Relaxed structures: Mg2HgZnS4

One point defect at a time was put into Mg2HgZnS4: S vacancy (next to 1 Hg and 3 Zn); F interstitial. The perfect cell has 32 atoms. Its lattice was held, and the atoms relaxed.

Mg2HgZnS4 (P3m1), relaxed in r2SCAN+rVV10:
{"group": "P3m1", "cell": {"a": 3.978, "c": 13.086}, "sites": [["Hg", "1a", 0, 0, 0.2399], ["Mg", "1b", "1/3", "2/3", 0.5066], ["Mg", "1c", "2/3", "1/3", 0.755], ["S", "1a", 0, 0, 0.047], ["S", "1b", "1/3", "2/3", 0.3207], ["S", "1b", "1/3", "2/3", 0.817], ["S", "1c", "2/3", "1/3", 0.5688], ["Zn", "1b", "1/3", "2/3", 0.9952]]}

A neutral S vacancy (next to 1 Hg and 3 Zn) in Mg2HgZnS4 (P3m1), 32-atom cell, relaxed in r2SCAN:
{"group": "P3m1", "cell": {"a": 7.99, "c": 13.12}, "sites": [["Hg", "1b", "1/3", "2/3", 0.115], ["Hg", "3d", 0.3613, 0.1807, 0.2809], ["Mg", "1a", 0, 0, 0.5097], ["Mg", "1c", "2/3", "1/3", 0.7466], ["Mg", "3d", 0.008, 0.504, 0.4979], ["Mg", "3d", 0.1664, 0.3327, 0.7572], ["S", "1a", 0, 0, 0.3256], ["S", "1a", 0, 0, 0.8199], ["S", "1c", "2/3", "1/3", 0.5588], ["S", "3d", 0.0478, 0.5239, 0.3102], ["S", "3d", 0.1679, 0.3359, 0.5712], ["S", "3d", 0.3309, 0.1654, 0.059], ["S", "3d", 0.501, 0.002, 0.8209], ["Zn", "1a", 0, 0, 0.9985], ["Zn", "3d", 0.526, 0.052, 0.9956]]}

A neutral S vacancy (next to 1 Hg and 3 Zn) in Mg2HgZnS4 (P3m1), 32-atom cell, relaxed in PBEsol:
{"group": "P3m1", "cell": {"a": 7.959, "c": 13.04}, "sites": [["Hg", "1b", "1/3", "2/3", 0.121], ["Hg", "3d", 0.3589, 0.1794, 0.2771], ["Mg", "1a", 0, 0, 0.5093], ["Mg", "1c", "2/3", "1/3", 0.7477], ["Mg", "3d", 0.0074, 0.5037, 0.4955], ["Mg", "3d", 0.1667, 0.3334, 0.7578], ["S", "1a", 0, 0, 0.3239], ["S", "1a", 0, 0, 0.8214], ["S", "1c", "2/3", "1/3", 0.5583], ["S", "3d", 0.0488, 0.5244, 0.3064], ["S", "3d", 0.1683, 0.3367, 0.5706], ["S", "3d", 0.33, 0.165, 0.0612], ["S", "3d", 0.501, 0.0019, 0.8232], ["Zn", "1a", 0, 0, 0.9999], ["Zn", "3d", 0.5242, 0.0485, 0.9984]]}

A neutral S vacancy (next to 1 Hg and 3 Zn) in Mg2HgZnS4 (P3m1), 32-atom cell, relaxed in r2SCAN+rVV10:
{"group": "P3m1", "cell": {"a": 7.955, "c": 13.086}, "sites": [["Hg", "1b", "1/3", "2/3", 0.1176], ["Hg", "3d", 0.3613, 0.1807, 0.2786], ["Mg", "1a", 0, 0, 0.5092], ["Mg", "1c", "2/3", "1/3", 0.7468], ["Mg", "3d", 0.0082, 0.5041, 0.4965], ["Mg", "3d", 0.1665, 0.333, 0.7574], ["S", "1a", 0, 0, 0.3251], ["S", "1a", 0, 0, 0.8209], ["S", "1c", "2/3", "1/3", 0.5581], ["S", "3d", 0.0498, 0.5249, 0.3085], ["S", "3d", 0.1681, 0.3362, 0.571], ["S", "3d", 0.3303, 0.1652, 0.0603], ["S", "3d", 0.501, 0.0019, 0.822], ["Zn", "1a", 0, 0, 0.9997], ["Zn", "3d", 0.5241, 0.0483, 0.9973]]}

A neutral F interstitial in Mg2HgZnS4 (P3m1), 32-atom cell, spin-polarized, relaxed in r2SCAN:
{"group": "P3m1", "cell": {"a": 7.99, "c": 13.12}, "sites": [["F", "1a", 0, 0, 0.4561], ["Hg", "1a", 0, 0, 0.2253], ["Hg", "3d", 0.0005, 0.5003, 0.2336], ["Mg", "1b", "1/3", "2/3", 0.728], ["Mg", "1c", "2/3", "1/3", 0.5062], ["Mg", "3d", 0.1445, 0.289, 0.4994], ["Mg", "3d", 0.3355, 0.1678, 0.7562], ["S", "1a", 0, 0, 0.0341], ["S", "1b", "1/3", "2/3", 0.5422], ["S", "1c", "2/3", "1/3", 0.3154], ["S", "1c", "2/3", "1/3", 0.8186], ["S", "3d", 0.0006, 0.5003, 0.0419], ["S", "3d", 0.1658, 0.3316, 0.3077], ["S", "3d", 0.1706, 0.3412, 0.8093], ["S", "3d", 0.35, 0.175, 0.5745], ["Zn", "1c", "2/3", "1/3", 0.9924], ["Zn", "3d", 0.1689, 0.3379, 0.9849]]}

A neutral F interstitial in Mg2HgZnS4 (P3m1), 32-atom cell, spin-polarized, relaxed in PBEsol:
{"group": "P3m1", "cell": {"a": 7.959, "c": 13.04}, "sites": [["F", "1a", 0, 0, 0.4554], ["Hg", "1a", 0, 0, 0.2238], ["Hg", "3d", 0.0019, 0.501, 0.2344], ["Mg", "1b", "1/3", "2/3", 0.7264], ["Mg", "1c", "2/3", "1/3", 0.5042], ["Mg", "3d", 0.1453, 0.2905, 0.4994], ["Mg", "3d", 0.3354, 0.1677, 0.7573], ["S", "1a", 0, 0, 0.0331], ["S", "1b", "1/3", "2/3", 0.5396], ["S", "1c", "2/3", "1/3", 0.3127], ["S", "1c", "2/3", "1/3", 0.8201], ["S", "3d", 0.0008, 0.5004, 0.0425], ["S", "3d", 0.1651, 0.3302, 0.3064], ["S", "3d", 0.1713, 0.3426, 0.8099], ["S", "3d", 0.3505, 0.1753, 0.5747], ["Zn", "1c", "2/3", "1/3", 0.9941], ["Zn", "3d", 0.1694, 0.3387, 0.9858]]}

A neutral F interstitial in Mg2HgZnS4 (P3m1), 32-atom cell, spin-polarized, relaxed in r2SCAN+rVV10:
{"group": "P3m1", "cell": {"a": 7.955, "c": 13.086}, "sites": [["F", "1a", 0, 0, 0.4554], ["Hg", "1a", 0, 0, 0.2247], ["Hg", "3d", 0.0007, 0.5003, 0.2334], ["Mg", "1b", "1/3", "2/3", 0.727], ["Mg", "1c", "2/3", "1/3", 0.5057], ["Mg", "3d", 0.1448, 0.2895, 0.4992], ["Mg", "3d", 0.3354, 0.1677, 0.7565], ["S", "1a", 0, 0, 0.0337], ["S", "1b", "1/3", "2/3", 0.541], ["S", "1c", "2/3", "1/3", 0.3153], ["S", "1c", "2/3", "1/3", 0.8193], ["S", "3d", 0.0007, 0.5003, 0.042], ["S", "3d", 0.1656, 0.3312, 0.3078], ["S", "3d", 0.1709, 0.3419, 0.8095], ["S", "3d", 0.35, 0.175, 0.5748], ["Zn", "1c", "2/3", "1/3", 0.9931], ["Zn", "3d", 0.1691, 0.3381, 0.9852]]}
